Relaxed structures: ScAgF4

In ScAgF4, every Ag atom was replaced by Li, Cu or Au. Each began in the structure of ScAgF4, and the atoms and the lattice relaxed within its symmetry.

ScAuF4 (R-3m), held on the lattice of ScAgF4, relaxed in PBE (Quantum ESPRESSO):
{"group": "R-3m", "cell": {"a": 3.788, "c": 19.835}, "sites": [["Au", "3b", 0, 0, 0.5], ["F", "6c", 0, 0, 0.101], ["F", "6c", 0, 0, 0.3549], ["Sc", "3a", 0, 0, 0]]}
